Relaxed structures: RbNaS

In RbNaS, every Na atom was replaced by Li or Ag. Each began in the structure of RbNaS, and the atoms and the lattice relaxed within its symmetry.

RbAgS (P4/nmm), held on the lattice of RbNaS, relaxed in PBEsol (Quantum ESPRESSO):
{"group": "P4/nmm", "origin": 2, "cell": {"a": 4.649, "c": 7.548}, "sites": [["Ag", "2a", 0.25, 0.75, 0], ["Rb", "2c", 0.25, 0.25, 0.3294], ["S", "2c", 0.25, 0.25, 0.8152]]}
